NiAuMgZn (P4/mmm)

This crystal was modelled from NiAuZn2 (P4/mmm; itself made from NiZn by substitution) by making a 1 + 1 superlattice of Zn and Mg (001) planes.

Method
PBE: plane-wave DFT (VASP), gave the structure
MACE-MPA-0: machine-learned potential, relaxed for itself

Computing times, on virtual CPUs of a shared server
Method | k-points | One run
PBE (VASP) | 9×9×5 | not given
r2SCAN (GPAW) | 9×9×5 | 11 min on 8 CPUs
MACE-MPA-0 | n/a | under 1 s on 1 CPU
One run is the wall time to compute the 8-atom cell from scratch, at fixed geometry with those k-points, plus any analysis of its bands, orbitals and charges, which differs between methods.

The density of states is a broadened average over interpolated bands, and can be 20% or more from the value at the Fermi level itself. The properties listed below are for a state with no moment on Ni.

Structure
The crystal is tetragonal, P4/mmm (No. 123), with a = 4.154 Å, c = 7.032 Å. Its sites are Ni 2h (1/2, 1/2, 0.285); Mg 2f (0, 1/2, 0); Zn 2e (0, 1/2, 1/2); Au 2g (0, 0, 0.254).

Stability
At 0 K, PBE finds no imaginary vibration at the zone centre.

Properties
Property | Method and value
Formation energy (eV/atom) | PBE gives −0.288, MACE-MPA-0 gives −0.280
Volume per atom (Å³) | PBE gives 15.17, MACE-MPA-0 gives 15.25
Bulk modulus (GPa) | MACE-MPA-0 gives 87
Density of states within 0.4 eV of E_F (states/eV per atom) | PBE gives 0.44

It has no band gap in PBE.